Relaxed structures: Ga6NP3As2

In Ga6NP3As2, a fraction x of the P atoms was replaced by Sb. Every composition used one cell of 12 atoms with 3 of these sites, and the atoms and the lattice relaxed.

Ga6NSbP2As2 (Pm), relaxed in PBEsol (VASP):
{"group": "Pm", "cell": {"a": 6.763, "b": 3.849, "c": 9.46, "beta": 90.07}, "sites": [["As", "1a", 0.6737, 0, 0.9207], ["As", "1b", 0.5006, 0.5, 0.2589], ["Ga", "1a", 0.0126, 0, 0.0274], ["Ga", "1a", 0.2898, 0, 0.3239], ["Ga", "1a", 0.6355, 0, 0.6633], ["Ga", "1b", 0.1774, 0.5, 0.6876], ["Ga", "1b", 0.4921, 0.5, 0.0058], ["Ga", "1b", 0.8841, 0.5, 0.2928], ["N", "1a", 0.0126, 0, 0.2371], ["P", "1a", 0.3133, 0, 0.5834], ["P", "1b", 0.1653, 0.5, 0.9334], ["Sb", "1b", 0.8429, 0.5, 0.5657]]}

Ga6NSb2PAs2 (Pm), unstable to distortion according to a learned potential, relaxed in PBEsol (VASP):
{"group": "Pm", "cell": {"a": 6.869, "b": 3.948, "c": 9.713, "beta": 90.22}, "sites": [["As", "1a", 0.674, 0, 0.923], ["As", "1b", 0.4988, 0.5, 0.257], ["Ga", "1a", 0.2918, 0, 0.3195], ["Ga", "1a", 0.6439, 0, 0.6659], ["Ga", "1a", 0.9926, 0, 0.0469], ["Ga", "1b", 0.1824, 0.5, 0.6599], ["Ga", "1b", 0.5103, 0.5, 0.0102], ["Ga", "1b", 0.8767, 0.5, 0.3016], ["N", "1a", 0.0072, 0, 0.2494], ["P", "1a", 0.3257, 0, 0.5733], ["Sb", "1b", 0.161, 0.5, 0.9257], ["Sb", "1b", 0.8355, 0.5, 0.5675]]}

Ga6NSb3As2 (Pm), unstable to distortion according to a learned potential, relaxed in PBEsol (VASP):
{"group": "Pm", "cell": {"a": 6.953, "b": 4.044, "c": 9.969, "beta": 90.14}, "sites": [["As", "1a", 0.6777, 0, 0.0736], ["As", "1b", 0.4995, 0.5, 0.753], ["Ga", "1a", 0.2886, 0, 0.6993], ["Ga", "1a", 0.6712, 0, 0.3217], ["Ga", "1a", 0.99, 0, 0.9508], ["Ga", "1b", 0.1578, 0.5, 0.3204], ["Ga", "1b", 0.5129, 0.5, 0.9951], ["Ga", "1b", 0.8791, 0.5, 0.7035], ["N", "1a", 0.0051, 0, 0.7538], ["Sb", "1a", 0.3278, 0, 0.4278], ["Sb", "1b", 0.1576, 0.5, 0.0637], ["Sb", "1b", 0.8327, 0.5, 0.4373]]}
